Relaxed structures: In3Al2GaP3As3

In In3Al2GaP3As3, every P atom was replaced by N or Sb. Each began in the structure of In3Al2GaP3As3, and the atoms and the lattice relaxed within its symmetry.

In3Al2GaN3As3 (Cm), relaxed in PBE (SIESTA):
{"group": "Cm", "cell": {"a": 6.645, "b": 11.51, "c": 6.615, "beta": 109.56}, "sites": [["Al", "4b", 0.3167, 0.1665, 0.4502], ["As", "2a", 0.2078, 0, 0.6119], ["As", "4b", 0.2019, 0.3312, 0.6115], ["Ga", "2a", 0.3202, 0.5, 0.4606], ["In", "2a", 0.3477, 0, 0.0398], ["In", "4b", 0.346, 0.3335, 0.0397], ["N", "2a", 0.2144, 0.5, 0.1423], ["N", "4b", 0.2153, 0.1665, 0.1464]]}
